Relaxed structures: KLaZr2O6

In KLaZr2O6, every Zr atom was replaced by Ti or Hf. Each began in the structure of KLaZr2O6, and the atoms and the lattice relaxed within its symmetry.

KLaTi2O6 (Amm2), held on the lattice of KLaZr2O6, relaxed in PBE (VASP):
{"group": "Amm2", "cell": {"a": 8.38, "b": 5.855, "c": 5.915}, "sites": [["K", "2b", 0.5, 0, 0.0181], ["La", "2a", 0, 0, 0.0599], ["O", "2a", 0, 0, 0.4535], ["O", "2b", 0.5, 0, 0.502], ["O", "8f", 0.2291, 0.2437, 0.7174], ["Ti", "4c", 0.2597, 0, 0.5284]]}
